Relaxed structures from a DFT study of interstitial P in CdS (P63mc)

They can include metastable forms and reference structures, such as a clean host or a free molecule. Learned potentials proposed many of the starting structures, and made any amorphous part.

A periodic cell (Cd24PS24, charge +1), relaxed in DD-RSH-CAM:
49
Lattice="8.2872 0 -6.7361 -4.1436 7.1769 -6.7361 4.1436 7.1769 6.7361" pbc="T T T"
P 3.095 6.676 -11.449
S 5.189 6.258 -11.065
Cd 6.081 8.556 -10.105
S 6.168 8.449 -7.599
S 2.149 8.483 -7.501
S 4.154 4.772 -7.376
Cd 2.08 6.082 -6.78
Cd 6.216 6.09 -6.752
Cd 8.261 2.508 -6.742
Cd 4.208 9.762 -6.662
Cd 4.143 2.342 -6.596
S 8.327 2.723 -4.252
S 8.404 9.272 -4.303
S -0.03 9.41 -4.281
S 6.281 12.024 -4.333
S 2.179 5.989 -4.239
S 6.244 6.045 -4.233
S 4.216 2.339 -4.099
S 4.08 9.567 -4.147
Cd 0.119 11.815 -3.57
Cd 4.259 4.773 -3.399
Cd 8.371 5.049 -3.356
Cd 6.187 8.413 -3.405
Cd 2.05 8.335 -3.341
Cd 6.406 1.403 -3.244
Cd 0.476 4.567 -3.235
Cd 4.023 11.937 -3.197
Cd 8.377 11.348 -2.999
S 0.07 11.904 -1.057
S 10.357 8.624 -1.003
S 4.19 4.809 -0.862
S 0.01 4.915 -0.865
S 6.244 8.444 -0.869
S 2.014 1.252 -0.837
S 8.4 4.947 -0.84
S 2.081 8.421 -0.835
S 4.087 12.086 -0.694
Cd 10.564 6.178 -0.406
Cd 4.131 2.404 -0.076
Cd 6.266 6.039 -0.081
Cd -0.031 9.615 -0.057
Cd 4.164 9.621 -0.105
Cd 2.139 6.039 -0.033
Cd 1.932 13.215 -0.035
S 4.28 9.575 2.437
S 2.243 5.963 2.479
S 6.281 5.977 2.461
Cd 2.278 8.327 3.247
Cd 6.272 8.303 3.386

A periodic cell (Cd24PS24, net moment 1 μB), relaxed in DD-RSH-CAM:
49
Lattice="8.2872 0 -6.7361 -4.1436 7.1769 -6.7361 4.1436 7.1769 6.7361" pbc="T T T"
P 2.949 6.574 -11.312
Cd 4.477 4.726 -10.104
Cd 6.201 8.45 -10.083
S 4.176 4.831 -7.608
S 6.198 8.434 -7.551
S 2.073 8.447 -7.525
Cd 2.099 6.032 -6.804
Cd 6.244 6.032 -6.765
Cd 4.143 2.446 -6.741
Cd 8.294 2.422 -6.702
Cd -2.094 6.039 -6.666
Cd 4.154 9.662 -6.697
S 5.987 12.003 -4.539
S 2.154 5.946 -4.263
S 4.156 2.481 -4.208
S 8.339 2.52 -4.192
S -1.834 6.055 -4.16
S 6.264 6.091 -4.234
S 4.034 9.465 -4.18
S 0.005 9.575 -4.221
S 8.39 9.551 -4.221
Cd 2.126 1.243 -3.356
Cd 4.242 4.866 -3.371
Cd 8.317 4.894 -3.425
Cd 1.984 8.273 -3.361
Cd 6.232 8.497 -3.407
Cd 6.196 1.345 -3.288
Cd 0.156 4.753 -3.343
Cd 3.851 11.825 -3.232
S 8.311 4.842 -0.898
S 6.233 8.439 -0.868
S 10.365 8.475 -0.888
S 0.129 11.935 -0.948
S 2.063 1.225 -0.832
S 0.034 4.812 -0.821
S 4.181 4.824 -0.839
S 2.067 8.383 -0.836
S 4.129 12.004 -0.776
Cd 10.478 6.018 -0.359
Cd 6.264 6.044 -0.064
Cd 4.123 2.43 -0.008
Cd 2.106 6.005 -0.001
Cd -0.005 9.597 -0.007
Cd 4.144 9.581 -0.032
S 2.147 6.018 2.53
S 6.229 6.061 2.472
S 4.217 9.584 2.5
Cd 4.209 4.785 3.266
Cd 2.171 8.398 3.325

A periodic cell (Cd24PS24, charge -1), relaxed in DD-RSH-CAM:
49
Lattice="8.2872 0 -6.7361 -4.1436 7.1769 -6.7361 4.1436 7.1769 6.7361" pbc="T T T"
Cd 4.563 4.868 -10.091
Cd 2.039 8.287 -10.063
Cd 6.149 8.493 -10.057
S 4.238 4.866 -7.569
S 2.117 8.461 -7.54
S 6.201 8.49 -7.526
Cd 2.111 6.036 -6.843
Cd 8.303 2.444 -6.706
Cd 4.183 2.472 -6.743
Cd -2.076 6.054 -6.663
Cd 6.267 6.093 -6.696
Cd 8.28 9.676 -6.717
Cd 4.179 9.759 -6.606
P 6.912 13.384 -4.485
S 5.807 11.574 -4.414
S 2.146 5.844 -4.288
S 4.232 2.486 -4.205
S 8.251 2.474 -4.193
S -1.699 6.143 -4.176
S 6.312 6.234 -4.177
S 3.853 9.291 -4.152
S -0.043 9.591 -4.236
S 8.521 9.646 -4.222
Cd 2.189 1.264 -3.378
Cd 4.316 4.909 -3.414
Cd 8.278 4.864 -3.407
Cd 6.251 8.805 -3.438
Cd 0.15 4.671 -3.333
Cd 1.808 8.133 -3.342
Cd 3.673 11.71 -3.256
S 10.397 8.552 -0.967
S 0.136 11.993 -0.967
S 4.218 4.834 -0.866
S 8.381 4.905 -0.888
S 6.26 8.497 -0.892
S 2.079 1.253 -0.849
S 0.037 4.84 -0.816
S 2.034 8.383 -0.83
S 4.115 12.017 -0.806
Cd 10.52 6.151 -0.2
Cd 6.304 6.084 -0.122
Cd 4.14 9.597 -0.086
Cd 4.167 2.426 -0.031
Cd 2.139 6.001 -0.022
S 6.188 6.091 2.425
S 2.119 5.966 2.497
S 4.254 9.537 2.452
Cd 4.199 4.799 3.265
Cd 2.204 8.345 3.263

A periodic cell (Cd24PS24, charge +1, net moment 2 μB), relaxed in DD-RSH-CAM:
49
Lattice="8.2872 0 -6.7361 -4.1436 7.1769 -6.7361 4.1436 7.1769 6.7361" pbc="T T T"
Cd 4.166 4.793 -10.038
Cd 1.693 8.183 -9.962
S 4.161 4.754 -7.525
S 2.054 8.348 -7.529
S 6.251 8.294 -7.497
Cd 4.164 9.551 -6.834
Cd 2.083 5.941 -6.72
Cd 6.236 5.895 -6.668
Cd -0.015 9.559 -6.685
Cd 6.237 13.154 -6.68
S 7.421 2.466 -4.718
S 4.175 9.583 -4.288
S 4.008 2.379 -4.222
S -2.061 5.911 -4.249
S 2.137 5.983 -4.197
S 6.193 6.02 -4.153
S 0.146 9.563 -4.169
S 8.249 9.618 -4.216
S 6.218 13.103 -4.165
P 9.172 2.872 -3.888
Cd 0.063 4.801 -3.442
Cd 2.212 8.356 -3.357
Cd 6.191 8.428 -3.375
Cd 4.128 11.911 -3.375
Cd -0.003 11.954 -3.351
Cd 4.169 4.736 -3.34
Cd -1.62 8.085 -3.202
Cd 8.33 5.309 -3.143
S 10.232 8.285 -0.961
S -0.003 4.8 -0.908
S 2.079 1.168 -0.818
S 4.14 4.742 -0.816
S 6.17 8.348 -0.848
S 2.074 8.362 -0.833
S -0.032 11.944 -0.831
S 4.152 11.95 -0.839
S 8.262 4.82 -0.719
Cd -0.081 2.341 -0.493
Cd 2.069 5.954 -0.06
Cd 2.058 13.112 -0.056
Cd 8.239 9.527 -0.02
Cd 0.015 9.565 0
Cd 4.134 9.564 -0.003
Cd 6.148 5.992 0.054
S 2.147 6.051 2.474
S 4.137 9.588 2.535
S 6.211 5.961 2.573
Cd 2.033 8.442 3.248
Cd 6.14 8.33 3.377

A periodic cell (Cd24PS24, charge -3), relaxed in DD-RSH-CAM:
49
Lattice="8.2872 0 -6.7361 -4.1436 7.1769 -6.7361 4.1436 7.1769 6.7361" pbc="T T T"
P 4.142 7.184 -11.784
Cd 4.167 5.059 -10.259
Cd 2.32 8.265 -10.261
Cd 6.031 8.262 -10.273
S 4.157 4.84 -7.65
S 6.203 8.346 -7.652
S 2.138 8.368 -7.658
Cd 1.986 5.934 -6.929
Cd 6.315 5.939 -6.875
Cd 4.174 9.671 -6.901
Cd 8.335 2.217 -6.433
Cd -2.237 6.051 -6.43
Cd 6.35 13.269 -6.383
S 4.309 2.358 -4.298
S 2.283 5.861 -4.335
S 6.295 6.209 -4.295
S -0.074 9.502 -4.306
S 3.974 9.488 -4.317
S 8.296 9.733 -4.301
S 8.35 2.959 -3.89
S -1.563 5.74 -3.897
S 5.743 12.885 -3.836
Cd 4.402 4.758 -3.49
Cd 1.949 8.21 -3.494
Cd 6.18 8.608 -3.478
Cd 0.434 4.551 -3.213
Cd 8.389 5.283 -3.206
Cd 3.703 11.745 -3.21
S 2.188 1.202 -0.934
S 4.224 4.802 -0.935
S 2.06 8.314 -0.936
S 6.188 8.437 -0.922
S 10.321 8.455 -0.931
S -0.046 11.892 -0.929
S 0.13 4.613 -0.694
S 8.402 4.986 -0.685
S 3.925 11.944 -0.689
Cd 4.215 2.379 -0.112
Cd -0.023 9.547 -0.11
Cd 8.3 9.632 -0.107
Cd 2.133 5.943 -0.015
Cd 6.24 6.048 -0.018
Cd 4.093 9.547 -0.005
S 6.005 5.915 2.478
S 2.156 6.257 2.473
S 4.362 9.447 2.489
Cd 3.939 4.691 3.335
Cd 6.451 8.248 3.327
Cd 2.124 8.656 3.338

A periodic cell (Cd24PS24, charge +2, net moment 1 μB), relaxed in HSE06:
49
Lattice="8.2872 0 -6.7361 -4.1436 7.1769 -6.7361 4.1436 7.1769 6.7361" pbc="T T T"
P 4.875 6.64 -11.271
S 4.338 8.673 -11.023
Cd 1.856 8.212 -10.065
S 2.02 8.318 -7.585
S 4.078 4.802 -7.545
S 6.247 8.419 -7.457
Cd 6.186 5.97 -6.843
Cd 4.068 9.501 -6.778
Cd 6.15 13.097 -6.761
Cd 1.985 5.955 -6.692
S -1.361 6.556 -4.445
S 4.215 2.482 -4.271
S 6.131 6.026 -4.304
S 4.105 9.514 -4.268
S 0.23 9.854 -4.281
S 5.84 13.079 -4.265
S 2.031 5.973 -4.177
S 8.274 9.61 -4.138
Cd 2.12 1.338 -3.502
Cd 4.124 4.83 -3.364
Cd 2.071 8.351 -3.373
Cd 6.168 8.397 -3.405
Cd 10.364 8.407 -3.356
Cd 3.849 11.836 -3.4
Cd 0.089 4.663 -3.261
Cd 8.195 5.285 -3.241
Cd 7.752 11.859 -3.23
Cd -1.603 8.849 -3.067
S 2.113 1.268 -0.966
S 8.22 4.72 -0.863
S 4.119 4.811 -0.859
S 2.013 8.352 -0.852
S 6.209 8.357 -0.877
S 4.141 11.881 -0.89
S -0.038 4.699 -0.759
S 10.314 8.313 -0.838
S -0.031 11.966 -0.831
Cd 2.114 13.2 -0.388
Cd -0.012 2.265 -0.12
Cd 4.145 2.431 -0.051
Cd 2.046 5.97 -0.059
Cd 4.114 9.497 -0.062
Cd 8.264 9.564 -0.059
Cd 6.178 5.985 -0.008
Cd 0.064 9.613 0.099
S 2.013 6.024 2.482
S 6.143 6.113 2.504
S 4.103 9.581 2.476
Cd 4.106 4.996 3.39
